Relaxed structures from a DFT study of Rh on Ge's site in Ge (Fd-3m)

They can include metastable forms and reference structures, such as a clean host or a free molecule. Learned potentials proposed many of the starting structures, and made any amorphous part.

A periodic cell (Ge53Rh, charge -1), relaxed in DD-RSH-CAM:
54
Lattice="8.5147 -8.5147 0 8.5147 0 8.5147 0 -8.5147 8.5147" pbc="T T T"
Ge 7.954 -6.547 1.926
Ge 1.974 -0.552 1.925
Ge 4.969 -3.545 2.095
Ge 9.258 -10.588 3.466
Ge 6.437 -7.769 3.468
Ge 3.557 -4.956 3.544
Ge 7.805 -9.223 4.904
Ge 4.987 -6.398 4.93
Ge 10.645 -6.386 4.914
Ge 7.824 -3.552 4.947
Ge 2.112 -3.534 4.934
Ge 4.954 -0.696 4.942
Ge 6.411 -10.623 6.376
Ge 12.052 -10.638 6.364
Ge 9.223 -7.807 6.351
Ge 3.549 -7.714 6.444
Ge 6.394 -4.975 6.364
Ge 9.313 -13.498 6.453
Ge 7.832 -12.056 7.782
Ge 4.979 -9.201 7.779
Ge 10.636 -9.217 7.789
Ge 7.813 -6.393 7.788
Ge 13.47 -6.399 7.787
Ge 4.957 -3.558 7.754
Ge 10.626 -3.554 7.79
Ge 2.236 -6.303 8.017
Ge 7.691 -0.798 8.059
Rh 9.22 -16.322 8.909
Ge 6.426 -13.516 9.182
Ge 3.515 -10.602 9.182
Ge 9.231 -10.635 9.24
Ge 6.394 -7.798 9.239
Ge 12.057 -7.812 9.24
Ge 9.216 -4.972 9.241
Ge 12.163 -13.381 9.276
Ge 14.78 -10.764 9.279
Ge 10.656 -12.041 10.67
Ge 7.819 -9.209 10.661
Ge 13.462 -9.239 10.672
Ge 4.989 -6.373 10.669
Ge 10.633 -6.397 10.658
Ge 7.791 -3.567 10.673
Ge 12.012 -16.349 11.986
Ge 9.197 -13.535 11.985
Ge 14.929 -13.511 12.133
Ge 6.381 -10.65 12.06
Ge 12.033 -10.615 12.133
Ge 9.227 -7.802 12.126
Ge 13.485 -12.06 13.497
Ge 10.632 -9.199 13.584
Ge 7.825 -6.402 13.584
Ge 12.044 -13.495 14.89
Ge 14.913 -16.392 14.973
Ge 9.155 -10.613 14.983

A periodic cell (Ge53Rh, charge -2, net moment 1 μB), relaxed in DD-RSH-CAM:
54
Lattice="8.5147 -8.5147 0 8.5147 0 8.5147 0 -8.5147 8.5147" pbc="T T T"
Ge 7.969 -6.591 1.994
Ge 1.939 -0.526 1.994
Ge 4.956 -3.558 2.085
Ge 9.256 -10.591 3.501
Ge 6.427 -7.775 3.508
Ge 3.551 -4.96 3.559
Ge 7.788 -9.241 4.934
Ge 4.972 -6.408 4.944
Ge 10.645 -6.384 4.942
Ge 7.813 -3.567 4.947
Ge 2.101 -3.543 4.944
Ge 4.945 -0.707 4.945
Ge 9.308 -13.496 6.443
Ge 12.056 -10.659 6.381
Ge 6.39 -10.644 6.403
Ge 9.214 -7.815 6.372
Ge 3.545 -7.725 6.435
Ge 6.372 -4.972 6.382
Ge 7.819 -12.082 7.799
Ge 4.953 -9.214 7.796
Ge 10.633 -9.233 7.804
Ge 7.797 -6.394 7.804
Ge 13.477 -6.412 7.799
Ge 4.953 -3.561 7.802
Ge 10.613 -3.544 7.803
Ge 2.182 -6.355 7.956
Ge 7.733 -0.754 7.984
Rh 9.217 -16.325 8.982
Ge 6.443 -13.558 9.223
Ge 12.111 -13.437 9.245
Ge 14.827 -10.713 9.246
Ge 3.474 -10.582 9.224
Ge 9.224 -10.658 9.254
Ge 6.373 -7.805 9.253
Ge 12.058 -7.823 9.254
Ge 9.205 -4.969 9.255
Ge 10.647 -12.081 10.677
Ge 7.805 -9.225 10.668
Ge 13.479 -9.247 10.678
Ge 4.954 -6.381 10.677
Ge 10.626 -6.402 10.668
Ge 7.784 -3.545 10.677
Ge 12.001 -16.362 12.024
Ge 9.18 -13.553 12.017
Ge 14.92 -13.514 12.119
Ge 6.364 -10.668 12.069
Ge 12.026 -10.627 12.119
Ge 9.216 -7.813 12.132
Ge 13.474 -12.07 13.495
Ge 10.625 -9.22 13.583
Ge 7.809 -6.405 13.584
Ge 12.044 -13.494 14.921
Ge 14.889 -16.412 14.954
Ge 9.128 -10.639 14.965

A periodic cell (Ge53Rh, charge -3), relaxed in DD-RSH-CAM:
54
Lattice="8.5147 -8.5147 0 8.5147 0 8.5147 0 -8.5147 8.5147" pbc="T T T"
Ge 7.992 -6.624 2.098
Ge 4.954 -3.561 2.063
Ge 1.929 -0.489 2.108
Ge 9.258 -10.595 3.542
Ge 6.413 -7.781 3.554
Ge 3.553 -4.955 3.562
Ge 7.806 -3.566 4.946
Ge 4.954 -0.72 4.948
Ge 7.778 -9.252 4.966
Ge 4.959 -6.401 4.956
Ge 10.657 -6.37 4.972
Ge 2.103 -3.552 4.955
Ge 9.303 -13.506 6.418
Ge 6.374 -10.662 6.424
Ge 12.074 -10.678 6.396
Ge 9.216 -7.812 6.389
Ge 3.536 -7.737 6.405
Ge 6.353 -4.952 6.395
Ge 7.814 -12.113 7.804
Ge 4.926 -9.218 7.801
Ge 10.643 -9.244 7.808
Ge 7.787 -6.383 7.808
Ge 13.503 -6.41 7.798
Ge 10.615 -3.512 7.804
Ge 2.083 -6.46 7.893
Ge 4.958 -3.555 7.859
Ge 7.828 -0.651 7.883
Rh 9.217 -16.335 9.115
Ge 12.038 -13.514 9.169
Ge 9.223 -10.676 9.249
Ge 14.912 -10.622 9.168
Ge 6.359 -7.806 9.249
Ge 12.071 -7.82 9.248
Ge 9.207 -4.951 9.249
Ge 6.475 -13.598 9.269
Ge 3.438 -10.546 9.271
Ge 10.645 -12.125 10.652
Ge 7.797 -9.235 10.655
Ge 13.518 -9.243 10.654
Ge 4.918 -6.38 10.655
Ge 10.633 -6.393 10.656
Ge 7.79 -3.495 10.651
Ge 12.022 -16.353 12.074
Ge 9.181 -13.547 12.056
Ge 14.915 -13.496 12.064
Ge 6.358 -10.678 12.067
Ge 12.037 -10.639 12.064
Ge 9.215 -7.814 12.106
Ge 13.474 -12.07 13.472
Ge 10.635 -9.238 13.537
Ge 7.795 -6.389 13.538
Ge 14.885 -16.405 14.911
Ge 12.06 -13.474 14.942
Ge 9.127 -10.643 14.925
